Computed properties of MoNi2Cu (Fm-3m)

This crystal was derived from TiNi2Al (Fm-3m) by replacing Al by Au, then replacing Au by Cu, then replacing Ti by Mo.

How was it computed?
PBEsol: plane-wave DFT (GPAW), gave the structure
PET-OMat-S: machine-learned potential, relaxed for itself

Computing times, on virtual CPUs of a shared server
Method | k-points | One run
PBEsol (GPAW) | 10×10×10 | 2 min on 2 CPUs
PET-OMat-S | n/a | under 1 s on 1 CPU
One run is the wall time to compute the 4-atom cell from scratch, at fixed geometry with those k-points, plus any analysis of its bands, orbitals and charges, which differs between methods.

A machine-learned potential finds that this structure, once disturbed, distorts and gains at least 41 meV per atom. The density of states is a broadened average over interpolated bands, and can be 20% or more from the value at the Fermi level itself. The properties listed below are for a state with no moment on Ni. The Fermi velocity is from interpolated bands, which at times puts it 10 to 20% too low.

Where are the atoms?
The crystal is cubic (Fm-3m). Its primitive cell in extended XYZ format, in Å:
4
Lattice="0 2.8755 2.8755 2.8755 0 2.8755 2.8755 2.8755 0" pbc="T T T"
Cu 0 0 0
Mo 2.876 2.876 2.876
Ni 1.438 1.438 1.438
Ni 4.313 4.313 4.313

What is known of its stability?
At 0 K, PET-OMat-S finds almost no stiffness against one strain. In PBEsol it is unstable against its elements.

What does the calculation predict?
Property | Method and value
Formation energy (eV/atom) | PBEsol gives 0.095, PET-OMat-S gives 0.093
Volume per atom (Å³) | PBEsol gives 11.89, PET-OMat-S gives 12.27
Density of states at E_F (states/eV per atom) | PBEsol gives 1.05
Mean Fermi velocity (10⁵ m/s) | PBEsol gives 2.0

It has no band gap in PBEsol, and the states at the Fermi level are mainly Ni d and Mo d.